Relaxed structures: CsK2YbP2O8

In CsK2YbP2O8, one O atom in 16 (site 1 of 2) was replaced by N or Se. All runs used one cell of 28 atoms, in which the atoms and the lattice relaxed.

CsK2YbP2O8 (P-3m1), relaxed in r2SCAN (VASP):
{"group": "P-3m1", "cell": {"a": 5.605, "c": 7.921}, "sites": [["Cs", "1a", 0, 0, 0], ["K", "2d", "1/3", "2/3", 0.7459], ["O", "2d", "1/3", "2/3", 0.0817], ["O", "6i", 0.1839, 0.3678, 0.341], ["P", "2d", "1/3", "2/3", 0.2723], ["Yb", "1b", 0, 0, 0.5]]}

CsK2YbP2O8 (P-3m1), relaxed in PBEsol (VASP):
{"group": "P-3m1", "cell": {"a": 5.607, "c": 7.859}, "sites": [["Cs", "1a", 0, 0, 0], ["K", "2d", "1/3", "2/3", 0.7413], ["O", "2d", "1/3", "2/3", 0.0763], ["O", "6i", 0.183, 0.3661, 0.34], ["P", "2d", "1/3", "2/3", 0.2696], ["Yb", "1b", 0, 0, 0.5]]}

N substituting for O (site 1 of 2) in CsK2YbP2O8 (P-3m1), 1 in 16, spin-polarized, relaxed in r2SCAN (VASP):
28
Lattice="5.6065 0 0 -2.8033 4.8554 0 0 0 15.9641" pbc="T T T"
O 2.803 1.618 0.638
K 0 3.237 1.987
P 2.803 1.618 2.148
O 1.546 0.893 2.691
O 4.06 0.893 2.691
O 2.803 3.07 2.691
Yb 0 0 3.946
O 0 1.785 5.209
O -1.257 3.963 5.209
O 1.257 3.963 5.209
P 0 3.237 5.753
K 2.803 1.618 6.037
N 0 3.237 7.359
Cs 0 0 8.008
O 2.803 1.618 8.679
K 0 3.237 10.122
P 2.803 1.618 10.188
O 1.548 0.894 10.736
O 4.059 0.894 10.736
O 2.803 3.068 10.736
Yb 0 0 11.986
O 0 1.786 13.249
O -1.256 3.962 13.249
O 1.256 3.962 13.249
P 0 3.237 13.794
K 2.803 1.618 13.93
O 0 3.237 15.304
Cs 0 0 15.947

N substituting for O (site 1 of 2) in CsK2YbP2O8 (P-3m1), 1 in 16, spin-polarized, relaxed in PBEsol (VASP):
28
Lattice="5.6054 0 0 -2.8027 4.8544 0 0 0 15.8559" pbc="T T T"
O 2.803 1.618 0.594
K 0 3.236 2.004
P 2.803 1.618 2.113
O 1.538 0.888 2.664
O 4.068 0.888 2.664
O 2.803 3.079 2.664
Yb 0 0 3.92
O 0 1.776 5.182
O -1.264 3.966 5.182
O 1.264 3.966 5.182
P 0 3.236 5.738
K 2.803 1.618 5.97
N 0 3.236 7.349
Cs 0 0 7.955
O 2.803 1.618 8.58
P 2.803 1.618 10.099
K 0 3.236 10.066
O 1.539 0.889 10.654
O 4.066 0.889 10.654
O 2.803 3.077 10.654
Yb 0 0 11.906
O 0 1.777 13.169
O -1.264 3.966 13.169
O 1.264 3.966 13.169
P 0 3.236 13.722
K 2.803 1.618 13.808
O 0 3.236 15.241
Cs 0 0 15.84

Se substituting for O (site 1 of 2) in CsK2YbP2O8 (P-3m1), 1 in 16, relaxed in r2SCAN (VASP):
28
Lattice="5.5975 0 0 -2.7987 4.8476 0 0 0 17.8461" pbc="T T T"
O 2.799 1.616 0.575
K 0 3.232 1.956
P 2.799 1.616 2.091
O 1.539 0.889 2.622
O 4.058 0.889 2.622
O 2.799 3.07 2.622
Yb 0 0 3.91
O 0 1.783 5.147
O -1.255 3.956 5.147
O 1.255 3.956 5.147
P 0 3.232 5.641
K 2.799 1.616 6.303
Se 0 3.232 7.828
Cs 0 0 9.616
O 2.799 1.616 10.477
P 2.799 1.616 11.98
K 0 3.232 12.205
O 1.544 0.891 12.541
O 4.054 0.891 12.541
O 2.799 3.065 12.541
Yb 0 0 13.794
O 0 1.786 15.049
O -1.252 3.955 15.049
O 1.252 3.955 15.049
P 0 3.232 15.607
K 2.799 1.616 15.795
O 0 3.232 17.113
Cs 0 0 17.8

Se substituting for O (site 1 of 2) in CsK2YbP2O8 (P-3m1), 1 in 16, relaxed in PBEsol (VASP):
28
Lattice="5.5963 0 0 -2.7982 4.8466 0 0 0 17.6809" pbc="T T T"
O 2.798 1.616 0.528
K 0 3.231 1.977
P 2.798 1.616 2.052
O 1.53 0.883 2.59
O 4.066 0.883 2.59
O 2.798 3.08 2.59
Yb 0 0 3.88
O 0 1.772 5.121
O -1.263 3.96 5.121
O 1.263 3.96 5.121
P 0 3.231 5.621
K 2.798 1.616 6.309
Se 0 3.231 7.811
Cs 0 0 9.51
O 2.798 1.616 10.315
P 2.798 1.616 11.827
K 0 3.231 12.128
O 1.536 0.887 12.397
O 4.061 0.887 12.397
O 2.798 3.074 12.397
Yb 0 0 13.652
O 0 1.777 14.907
O -1.259 3.958 14.907
O 1.259 3.958 14.907
P 0 3.231 15.475
K 2.798 1.616 15.615
O 0 3.231 16.99
Cs 0 0 17.639
